Crystal record: Na4Hg4Te3Se (Cm)

Na4Hg4Te3Se was built from NaHgSe (C2/m) by replacing 75% of the Se by Te in an ordered pattern.

Our DFT code relaxed the cell in r2SCAN, with our DFT code's soft PAW datasets, plane waves to 500 eV, Gaussian smearing of 0.02 eV. That geometry also served for the hybrid HSE06 (VASP). A copy was also relaxed with PBEsol (our DFT code).

Computing times, on virtual CPUs of a shared AMD EPYC server
Method | k-points | One run
r2SCAN (our DFT code) | 5×4×5 | 2.4 min on 2 CPUs
PBEsol (our DFT code) | 5×4×5 | 2.9 min on 1 CPU
HSE06 (VASP) | 3×2×3 | not given
One run is the wall time to compute the 12-atom cell from scratch, at fixed geometry with those k-points, plus any analysis of its bands, orbitals and charges, which differs between methods.

Spin-orbit coupling is left out of the properties listed below, though the crystal holds Hg and Te.

data_Na4Hg4Te3Se
_symmetry_space_group_name_H-M 'Cm'
_symmetry_Int_Tables_number 8
_cell_length_a 18.85
_cell_length_b 5.657
_cell_length_c 7.848
_cell_angle_alpha 90
_cell_angle_beta 112.03
_cell_angle_gamma 90
loop_
_atom_site_label
_atom_site_fract_x
_atom_site_fract_y
_atom_site_fract_z
Na1 0.9422 0 0.2076
Na2 0.4299 0 0.6806
Na3 0.5726 0 0.2964
Na4 0.0719 0 0.8496
Te1 0.6037 0 0.7265
Se1 0.1003 0 0.2385
Te2 0.893 0 0.7758
Te3 0.3924 0 0.2591
Hg1 0.7035 0 0.077
Hg2 0.1957 0 0.5654
Hg3 0.7986 0 0.4204
Hg4 0.2962 0 0.9032

At 0 K, r2SCAN finds a vibration that is very soft or unstable.

Property | Method and value
Band gap (eV) | r2SCAN gives 1.33, HSE06 gives 1.68, PBEsol gives 0.88
Formation energy (eV/atom) | r2SCAN gives −0.613, PBEsol gives −0.465
Volume per atom (Å³) | r2SCAN gives 32.33, PBEsol gives 30.46
Harmonic-mean electron mass (m_e) | r2SCAN gives 0.306, PBEsol gives 0.281

In r2SCAN the gap is indirect; the valence edge is mainly Te p; the conduction edge is mainly Hg s and Te p. PBEsol in the program GPAW has no result, as its relaxation didn't settle in 14 steps. r2SCAN+rVV10 in our DFT code has no result, as its relaxation didn't settle in 14 steps.